Relaxed structures: Hf3ZrO8

In Hf3ZrO8, every O atom was replaced by S or Se. Each began in the structure of Hf3ZrO8, and the atoms and the lattice relaxed within its symmetry.

Hf3ZrSe8 (P-4m2), unstable to distortion according to a learned potential, relaxed in PBE (VASP):
{"group": "P-4m2", "cell": {"a": 4.618, "c": 13.493}, "sites": [["Hf", "1c", 0.5, 0.5, 0.5], ["Hf", "2e", 0, 0, 0.2502], ["Se", "2g", 0, 0.5, 0.1017], ["Se", "2g", 0, 0.5, 0.3505], ["Se", "2g", 0, 0.5, 0.6001], ["Se", "2g", 0, 0.5, 0.8498], ["Zr", "1b", 0.5, 0.5, 0]]}
